Relaxed structures: PtNi3Ge2Si2

Biaxial strain was applied to PtNi3Ge2Si2 in the (001) plane. Positive strain is tensile. Indices refer to the conventional cell of the ordered crystal (Pm). The atoms and the rest of the lattice relaxed, so that the only stress is the imposed one.

PtNi3Ge2Si2 (Pm), relaxed in PBE (VASP):
{"group": "Pm", "cell": {"a": 5.391, "b": 3.493, "c": 5.863, "beta": 90.38}, "sites": [["Ge", "1a", 0.1695, 0, 0.4235], ["Ge", "1b", 0.3073, 0.5, 0.9022], ["Ni", "1a", 0.5172, 0, 0.6959], ["Ni", "1a", 0.9951, 0, 0.8084], ["Ni", "1b", 0.99, 0.5, 0.1827], ["Pt", "1b", 0.5103, 0.5, 0.3104], ["Si", "1a", 0.6935, 0, 0.0742], ["Si", "1b", 0.8171, 0.5, 0.6026]]}

PtNi3Ge2Si2 (Pm), -0.5% biaxial strain in the (001) plane, relaxed in PBE (VASP):
{"group": "Pm", "cell": {"a": 5.364, "b": 3.476, "c": 5.898, "beta": 90.41}, "sites": [["Ge", "1a", 0.1689, 0, 0.4248], ["Ge", "1b", 0.3075, 0.5, 0.9033], ["Ni", "1a", 0.5169, 0, 0.6962], ["Ni", "1a", 0.9954, 0, 0.8078], ["Ni", "1b", 0.9906, 0.5, 0.183], ["Pt", "1b", 0.5101, 0.5, 0.3098], ["Si", "1a", 0.6942, 0, 0.0733], ["Si", "1b", 0.8165, 0.5, 0.6019]]}

PtNi3Ge2Si2 (Pm), -1% biaxial strain in the (001) plane, relaxed in PBE (VASP):
{"group": "Pm", "cell": {"a": 5.337, "b": 3.458, "c": 5.935, "beta": 90.44}, "sites": [["Ge", "1a", 0.1683, 0, 0.426], ["Ge", "1b", 0.3077, 0.5, 0.9044], ["Ni", "1a", 0.5165, 0, 0.6965], ["Ni", "1a", 0.9957, 0, 0.8072], ["Ni", "1b", 0.9912, 0.5, 0.1833], ["Pt", "1b", 0.51, 0.5, 0.3091], ["Si", "1a", 0.6949, 0, 0.0724], ["Si", "1b", 0.8157, 0.5, 0.6012]]}

PtNi3Ge2Si2 (Pm), -1.5% biaxial strain in the (001) plane, relaxed in PBE (VASP):
{"group": "Pm", "cell": {"a": 5.31, "b": 3.441, "c": 5.971, "beta": 90.47}, "sites": [["Ge", "1a", 0.1677, 0, 0.4271], ["Ge", "1b", 0.308, 0.5, 0.9056], ["Ni", "1a", 0.516, 0, 0.6968], ["Ni", "1a", 0.996, 0, 0.8065], ["Ni", "1b", 0.9918, 0.5, 0.1836], ["Pt", "1b", 0.5099, 0.5, 0.3084], ["Si", "1a", 0.6957, 0, 0.0714], ["Si", "1b", 0.815, 0.5, 0.6005]]}

PtNi3Ge2Si2 (Pm), -1.5% biaxial strain in the (001) plane, other dimensions held, relaxed in PBE (VASP):
{"group": "Pm", "cell": {"a": 5.31, "b": 3.441, "c": 5.863, "beta": 90.38}, "sites": [["Ge", "1a", 0.1664, 0, 0.4252], ["Ge", "1b", 0.3093, 0.5, 0.9035], ["Ni", "1a", 0.5173, 0, 0.695], ["Ni", "1a", 0.9975, 0, 0.8091], ["Ni", "1b", 0.9899, 0.5, 0.1822], ["Pt", "1b", 0.5085, 0.5, 0.3107], ["Si", "1a", 0.6933, 0, 0.0723], ["Si", "1b", 0.8179, 0.5, 0.6021]]}
